Ni5Ag3 (Pmm2)

Ni5Ag3 was built from Co5Pd3 (Pmm2; itself made from Co by substitution) by replacing Pd by Ag, then replacing Co by Ni.

Structure relaxed by r2SCAN in the program VASP. Also run on that structure: OFR2 (VASP). Relaxed separately: PBEsol (VASP) and the machine-learned potential MACE-MPA-0.

Computing times, on virtual CPUs of a shared Intel Xeon server
Method | k-points | One run
r2SCAN (VASP) | 15×5×8 | not given
r2SCAN (GPAW) | 15×5×8 | 35 min on 8 CPUs
PBEsol (VASP) | 15×5×8 | not given
OFR2 (VASP) | 15×5×8 | not given
MACE-MPA-0 | n/a | under 1 s on 1 CPU
PBEsol+DMFT (w2dynamics) | 14×8×4 | not given
One run is the wall time to compute the 8-atom cell from scratch, at fixed geometry with those k-points, plus any analysis of its bands, orbitals and charges, which differs between methods. DMFT's k-points and times are for primitive cells, which can have fewer atoms, and one run covers its bands and all the iterations of its loop.

r2SCAN tends to overstate a metal's moments. OFR2 is an orbital-free form of r2SCAN, made for metals, which takes the density's Laplacian in place of the kinetic energy density. The density of states is a broadened average over interpolated bands, and can be 20% or more from the value at the Fermi level itself. The spins were started parallel, and another order may lie lower.

The crystal is orthorhombic (Pmm2). Its primitive cell in fractional coordinates:
a, b, c = 2.673, 8.546, 4.59 Å; α, β, γ = 90°, 90°, 90°
Ni 0.5 0.5 0.8094
Ni 0.5 0.7316 0.5
Ni 0.5 0 0.1693
Ni 0.5 0.2684 0.5
Ni 0 0.5 0.3545
Ag 0 0.7441 0.0082
Ag 0 0 0.6505
Ag 0 0.2559 0.0082

At 0 K, MACE-MPA-0 finds no imaginary vibration in a supercell of 64 atoms. In r2SCAN it is unstable against its elements.

Property | r2SCAN | PBEsol | MACE-MPA-0 | OFR2
Formation energy (eV/atom) | 0.286 | 0.250 | 0.265 | n/a
Spin moment per atom (μB) | 0.36 | 0.28 | n/a | 0.31
Volume per atom (Å³) | 13.10 | 12.76 | 13.57 | n/a
Bulk modulus (GPa) | n/a | n/a | 126 | n/a
Density of states at E_F (states/eV per atom) | 0.87 | 1.29 | n/a | 1.08

It has no band gap in r2SCAN, and the states at the Fermi level are mainly Ni d. Dynamical mean-field theory (PBEsol+DMFT in w2dynamics; U = 8.5 eV and J = 0.93 eV on Ni d) describes the paramagnet at 600 K. Such results depend on U and J. The paramagnet is a Fermi liquid. It has a mass enhancement of 2.9 and no large unscreened d moment.